Relaxed structures: RuCo2NiSi8

Biaxial strain was applied to RuCo2NiSi8 in the (100) plane. Positive strain is tensile. Indices refer to the conventional cell of the ordered crystal (C2/m). On the hexagonal axes of the simpler crystal in which Ni and Ru aren't told apart, (100) is of the type {0001}. The atoms and the rest of the lattice relaxed, so that the only stress is the imposed one.

RuCo2NiSi8 (C2/m), unstable to distortion according to a learned potential, relaxed in r2SCAN (VASP):
{"group": "C2/m", "cell": {"a": 12.751, "b": 3.787, "c": 6.639, "beta": 99.75}, "sites": [["Co", "4i", 0.247, 0, 0.744], ["Ni", "2d", 0, 0.5, 0.5], ["Ru", "2a", 0, 0, 0], ["Si", "4i", 0.0652, 0, 0.68], ["Si", "4i", 0.0721, 0.5, 0.2015], ["Si", "4i", 0.1883, 0.5, 0.5622], ["Si", "4i", 0.1946, 0, 0.0642]]}

RuCo2NiSi8 (C2/m), unstable to distortion according to a learned potential, relaxed in PBEsol (VASP):
{"group": "C2/m", "cell": {"a": 12.745, "b": 3.789, "c": 6.632, "beta": 99.85}, "sites": [["Co", "4i", 0.2472, 0, 0.7441], ["Ni", "2d", 0, 0.5, 0.5], ["Ru", "2a", 0, 0, 0], ["Si", "4i", 0.0653, 0, 0.6804], ["Si", "4i", 0.0716, 0.5, 0.2009], ["Si", "4i", 0.1884, 0.5, 0.5623], ["Si", "4i", 0.1944, 0, 0.0641]]}

RuCo2NiSi8 (C2/m), -2% biaxial strain in the (100) plane, relaxed in r2SCAN (VASP):
{"group": "C2/m", "cell": {"a": 12.995, "b": 3.711, "c": 6.506, "beta": 99.38}, "sites": [["Co", "4i", 0.2473, 0, 0.744], ["Ni", "2d", 0, 0.5, 0.5], ["Ru", "2a", 0, 0, 0], ["Si", "4i", 0.069, 0, 0.6811], ["Si", "4i", 0.076, 0.5, 0.2022], ["Si", "4i", 0.1856, 0.5, 0.5619], ["Si", "4i", 0.1917, 0, 0.0624]]}

RuCo2NiSi8 (C2/m), -2% biaxial strain in the (100) plane, relaxed in PBEsol (VASP):
{"group": "C2/m", "cell": {"a": 12.998, "b": 3.713, "c": 6.499, "beta": 99.44}, "sites": [["Co", "4i", 0.2475, 0, 0.7442], ["Ni", "2d", 0, 0.5, 0.5], ["Ru", "2a", 0, 0, 0], ["Si", "4i", 0.069, 0, 0.6813], ["Si", "4i", 0.0755, 0.5, 0.2018], ["Si", "4i", 0.1858, 0.5, 0.562], ["Si", "4i", 0.1916, 0, 0.0623]]}

RuCo2NiSi8 (C2/m), -1% biaxial strain in the (100) plane, relaxed in r2SCAN (VASP):
{"group": "C2/m", "cell": {"a": 12.866, "b": 3.749, "c": 6.572, "beta": 99.56}, "sites": [["Co", "4i", 0.2471, 0, 0.7439], ["Ni", "2d", 0, 0.5, 0.5], ["Ru", "2a", 0, 0, 0], ["Si", "4i", 0.067, 0, 0.6804], ["Si", "4i", 0.074, 0.5, 0.2019], ["Si", "4i", 0.187, 0.5, 0.5621], ["Si", "4i", 0.1932, 0, 0.0634]]}

RuCo2NiSi8 (C2/m), -1% biaxial strain in the (100) plane, relaxed in PBEsol (VASP):
{"group": "C2/m", "cell": {"a": 12.863, "b": 3.751, "c": 6.565, "beta": 99.64}, "sites": [["Co", "4i", 0.2473, 0, 0.7441], ["Ni", "2d", 0, 0.5, 0.5], ["Ru", "2a", 0, 0, 0], ["Si", "4i", 0.0671, 0, 0.6807], ["Si", "4i", 0.0735, 0.5, 0.2014], ["Si", "4i", 0.1871, 0.5, 0.5622], ["Si", "4i", 0.1931, 0, 0.0633]]}

RuCo2NiSi8 (C2/m), +1% biaxial strain in the (100) plane, relaxed in r2SCAN (VASP):
{"group": "C2/m", "cell": {"a": 12.646, "b": 3.825, "c": 6.705, "beta": 99.99}, "sites": [["Co", "4i", 0.2471, 0, 0.7441], ["Ni", "2d", 0, 0.5, 0.5], ["Ru", "2a", 0, 0, 0], ["Si", "4i", 0.0636, 0, 0.6799], ["Si", "4i", 0.07, 0.5, 0.201], ["Si", "4i", 0.1896, 0.5, 0.5624], ["Si", "4i", 0.1959, 0, 0.0649]]}

RuCo2NiSi8 (C2/m), +1% biaxial strain in the (100) plane, relaxed in PBEsol (VASP):
{"group": "C2/m", "cell": {"a": 12.637, "b": 3.826, "c": 6.698, "beta": 100.08}, "sites": [["Co", "4i", 0.2472, 0, 0.7442], ["Ni", "2d", 0, 0.5, 0.5], ["Ru", "2a", 0, 0, 0], ["Si", "4i", 0.0637, 0, 0.6803], ["Si", "4i", 0.0697, 0.5, 0.2002], ["Si", "4i", 0.1897, 0.5, 0.5625], ["Si", "4i", 0.1958, 0, 0.0648]]}

RuCo2NiSi8 (C2/m), +2% biaxial strain in the (100) plane, relaxed in r2SCAN (VASP):
{"group": "C2/m", "cell": {"a": 12.558, "b": 3.863, "c": 6.771, "beta": 100.22}, "sites": [["Co", "4i", 0.2472, 0, 0.7443], ["Ni", "2d", 0, 0.5, 0.5], ["Ru", "2a", 0, 0, 0], ["Si", "4i", 0.0623, 0, 0.68], ["Si", "4i", 0.0682, 0.5, 0.2003], ["Si", "4i", 0.1907, 0.5, 0.5625], ["Si", "4i", 0.1971, 0, 0.0654]]}

RuCo2NiSi8 (C2/m), +2% biaxial strain in the (100) plane, relaxed in PBEsol (VASP):
{"group": "C2/m", "cell": {"a": 12.549, "b": 3.864, "c": 6.764, "beta": 100.35}, "sites": [["Co", "4i", 0.2473, 0, 0.7443], ["Ni", "2d", 0, 0.5, 0.5], ["Ru", "2a", 0, 0, 0], ["Si", "4i", 0.0624, 0, 0.6805], ["Si", "4i", 0.0678, 0.5, 0.1996], ["Si", "4i", 0.1908, 0.5, 0.5625], ["Si", "4i", 0.197, 0, 0.0652]]}

RuCo2NiSi8 (C2/m), +2% biaxial strain in the (100) plane, other dimensions held, relaxed in r2SCAN (VASP):
{"group": "C2/m", "cell": {"a": 12.757, "b": 3.863, "c": 6.771, "beta": 99.93}, "sites": [["Co", "4i", 0.247, 0, 0.7439], ["Ni", "2d", 0, 0.5, 0.5], ["Ru", "2a", 0, 0, 0], ["Si", "4i", 0.0635, 0, 0.6801], ["Si", "4i", 0.07, 0.5, 0.2003], ["Si", "4i", 0.1896, 0.5, 0.5624], ["Si", "4i", 0.1958, 0, 0.0649]]}

RuCo2NiSi8 (C2/m), +2% biaxial strain in the (100) plane, other dimensions held, relaxed in PBEsol (VASP):
{"group": "C2/m", "cell": {"a": 12.754, "b": 3.864, "c": 6.764, "beta": 100.04}, "sites": [["Co", "4i", 0.2472, 0, 0.7439], ["Ni", "2d", 0, 0.5, 0.5], ["Ru", "2a", 0, 0, 0], ["Si", "4i", 0.0636, 0, 0.6806], ["Si", "4i", 0.0696, 0.5, 0.1996], ["Si", "4i", 0.1897, 0.5, 0.5624], ["Si", "4i", 0.1957, 0, 0.0647]]}
